Relaxed structures: Ta

In pure Ta, every Ta atom was replaced by Mo or W. Each began in the structure of Ta, and the atoms and the lattice relaxed within its symmetry.

Ta (Fd-3m), relaxed in BEEF-vdW (VASP):
{"group": "Fd-3m", "origin": 2, "cell": {"a": 7.686}, "sites": [["Ta", "8a", 0.125, 0.125, 0.125], ["Ta", "16d", 0, 0, 0.5]]}

Ta (Fd-3m), relaxed in LDA (Quantum ESPRESSO):
{"group": "Fd-3m", "origin": 2, "cell": {"a": 7.534}, "sites": [["Ta", "8a", 0.125, 0.125, 0.125], ["Ta", "16d", 0, 0, 0.5]]}

Mo (Fd-3m), relaxed in r2SCAN (VASP):
{"group": "Fd-3m", "origin": 2, "cell": {"a": 7.311}, "sites": [["Mo", "8a", 0.125, 0.125, 0.125], ["Mo", "16d", 0, 0, 0.5]]}

Mo (Fd-3m), relaxed in PBEsol (VASP):
{"group": "Fd-3m", "origin": 2, "cell": {"a": 7.261}, "sites": [["Mo", "8a", 0.125, 0.125, 0.125], ["Mo", "16d", 0, 0, 0.5]]}

Mo (Fd-3m), relaxed in BEEF-vdW (VASP):
{"group": "Fd-3m", "origin": 2, "cell": {"a": 7.346}, "sites": [["Mo", "8a", 0.125, 0.125, 0.125], ["Mo", "16d", 0, 0, 0.5]]}

Mo (Fd-3m), relaxed in LDA (Quantum ESPRESSO):
{"group": "Fd-3m", "origin": 2, "cell": {"a": 7.212}, "sites": [["Mo", "8a", 0.125, 0.125, 0.125], ["Mo", "16d", 0, 0, 0.5]]}

W (Fd-3m), relaxed in r2SCAN (VASP):
{"group": "Fd-3m", "origin": 2, "cell": {"a": 7.359}, "sites": [["W", "8a", 0.125, 0.125, 0.125], ["W", "16d", 0, 0, 0.5]]}

W (Fd-3m), relaxed in PBEsol (VASP):
{"group": "Fd-3m", "origin": 2, "cell": {"a": 7.324}, "sites": [["W", "8a", 0.125, 0.125, 0.125], ["W", "16d", 0, 0, 0.5]]}

W (Fd-3m), relaxed in BEEF-vdW (VASP):
{"group": "Fd-3m", "origin": 2, "cell": {"a": 7.399}, "sites": [["W", "8a", 0.125, 0.125, 0.125], ["W", "16d", 0, 0, 0.5]]}

W (Fd-3m), relaxed in LDA (Quantum ESPRESSO):
{"group": "Fd-3m", "origin": 2, "cell": {"a": 7.278}, "sites": [["W", "8a", 0.125, 0.125, 0.125], ["W", "16d", 0, 0, 0.5]]}
